Computed properties of Ba4Hf2TiPbO12 (I4/mmm)

This crystal was derived from Ba2HfTiO6 (P4mm; itself made from BaTiO3 by substitution) by replacing 50% of the Ti by Pb in an ordered pattern.

We optimised the atoms and lattice with plane-wave LDA in Quantum ESPRESSO, keeping the symmetry. We then ran the hybrid HSE06 (VASP) and LAK (VASP) on the result. For comparison we relaxed it with the machine-learned potential SevenNet-0+D3(BJ).

Computing times, on virtual CPUs of a shared server
Method | k-points | One run
LDA (Quantum ESPRESSO) | 4×4×4 | 3.4 min on 8 CPUs
LAK (VASP) | 4×4×4 | not given
HSE06 (VASP) | 2×2×2 | not given
SevenNet-0+D3(BJ) | n/a | under 1 s on 1 CPU
One run is the wall time to compute the 20-atom cell from scratch, at fixed geometry with those k-points, plus any analysis of its bands, orbitals and charges, which differs between methods.

Spin-orbit coupling is left out of the properties listed below, though the crystal holds Pb.

Tetragonal, I4/mmm (No. 139), with a = 5.794 Å, c = 16.335 Å
O 8h (0.236, 0.236, 0), 4e (0, 0, 0.3716), 4e (0, 0, 0.1217), 8f (1/4, 1/4, 1/4)
Pb 2b (0, 0, 1/2)
Ti 2a (0, 0, 0)
Ba 8g (0, 1/2, 0.1237)
Hf 4e (0, 0, 0.2463)

Hf has 6 O at 2.04 to 2.05 Å; Ti has 6 O at 1.93 to 1.99 Å; Pb has 6 O at 2.10 to 2.16 Å.

Property | Method and value
Band gap (eV) | LDA gives 2.15, HSE06 gives 3.65, LAK gives 2.64
Formation energy (eV/atom) | LDA gives −3.278, SevenNet-0+D3(BJ) gives −3.013
Volume per atom (Å³) | LDA gives 13.71, SevenNet-0+D3(BJ) gives 14.47
Bulk modulus (GPa) | SevenNet-0+D3(BJ) gives 146

In LDA the gap is indirect; the valence edge is mainly O p; the conduction edge is mainly Pb s, O p and Ti d.

At 0 K, SevenNet-0+D3(BJ) finds no imaginary vibration in a supercell of 80 atoms. Its LDA energy of mixing from Ba2HfTiO6 and Ba2HfPbO6 in the P4/mmm structure is −13 meV/atom.